Relaxed structures: CrN

A uniaxial stress strained CrN along [110]. Positive strain is tensile. The atoms and the rest of the lattice relaxed, so that the only stress is the imposed one.

CrN (I4/mmm), -0.8% uniaxial strain along [110], spin-polarized, relaxed in PBE (VASP):
{"group": "Fmmm", "cell": {"a": 4.113, "b": 4.123, "c": 4.153}, "sites": [["Cr", "4b", 0, 0, 0.5], ["N", "4a", 0, 0, 0]]}

CrN (I4/mmm), -1.6% uniaxial strain along [110], spin-polarized, relaxed in PBE (VASP):
{"group": "Fmmm", "cell": {"a": 4.08, "b": 4.127, "c": 4.159}, "sites": [["Cr", "4b", 0, 0, 0.5], ["N", "4a", 0, 0, 0]]}

CrN (I4/mmm), -2.4% uniaxial strain along [110], spin-polarized, relaxed in PBE (VASP):
{"group": "Fmmm", "cell": {"a": 4.046, "b": 4.131, "c": 4.167}, "sites": [["Cr", "4b", 0, 0, 0.5], ["N", "4a", 0, 0, 0]]}

CrN (I4/mmm), -2.4% uniaxial strain along [110], other dimensions held, spin-polarized, relaxed in PBE (VASP):
{"group": "Fmmm", "cell": {"a": 4.046, "b": 4.119, "c": 4.146}, "sites": [["Cr", "4b", 0, 0, 0.5], ["N", "4a", 0, 0, 0]]}
